Computed properties of NaLaTe2 (R3m)

NaLaTe2 was modelled from KLaTe2 (R3m) by replacing K by Na.

How was it computed?
r2SCAN: meta-GGA DFT (VASP), gave the structure
HSE06: hybrid DFT (VASP), at the r2SCAN geometry

Computing times, on virtual CPUs of a shared Intel Xeon server
Method | k-points | One run
r2SCAN (VASP) | 8×8×8 | 2.6 min on 1 CPU
MS2 (VASP) | 8×8×8 | 4.6 min on 1 CPU
PBE0 (VASP) | 5×5×5 | 4.2 min on 8 CPUs
HSE06 (VASP) | 5×5×5 | 3.9 min on 8 CPUs
One run is the wall time to compute the 4-atom cell from scratch, at fixed geometry with those k-points, plus any analysis of its bands, orbitals and charges, which differs between methods.

Spin-orbit coupling is left out of the properties listed below, though the crystal holds Te. For the thermal conductivity, force constants were fitted to randomly displaced supercells, with k-meshes of their own, for the phonons' Boltzmann equation with three-phonon, four-phonon and isotope scattering. The crystal is perfect, ordered and at its 0 K volume, and conduction and scattering by electrons are left out. With r2SCAN or PBEsol, half of about 90 measured crystals came within a fifth and nine in ten within a factor of 2, not counting the softest and most anharmonic, for which no value is given. Heat that tunnels between modes is added, by Wigner's formula. Where no program gave Born charges under r2SCAN, PBEsol's were used, which in eleven tests changed a value by up to 4%. Where vibrations are sensitive to thermal motion, as here, PBEsol has typically come out a sixth too low. A learned potential lacks long-range dipole forces, and is typically 10 to 25% from DFT.

Where are the atoms?
The crystal is trigonal, R3m (No. 160, hexagonal axes), with a = 4.590 Å, c = 23.636 Å. Its sites are Na 3a (0, 0, 0.9994); Te 3a (0, 0, 0.5814), 3a (0, 0, 0.7579); La 3a (0, 0, 0.1699).

What is known of its stability?
At 0 K, PBEsol in the program VASP finds no imaginary vibration at the zone centre.

What does the calculation predict?
Property | Method and value
Band gap (eV) | r2SCAN gives 1.79, HSE06 gives 2.03
Formation energy (eV/atom) | r2SCAN gives −1.630
Volume per atom (Å³) | r2SCAN gives 35.94
Mean lattice thermal conductivity at 300 K (W/(m K)) | r2SCAN gives 1.48

In r2SCAN the gap is indirect; the valence edge is mainly Te p; the conduction edge is mainly La d. PBE0 typically makes a semiconductor's gap 0.5 eV too wide. The hybrid PBE0 in the program VASP disagrees on the band gap, giving 2.69 eV. Local-orbital WC in the program SIESTA disagrees on the band gap, giving 1.28 eV.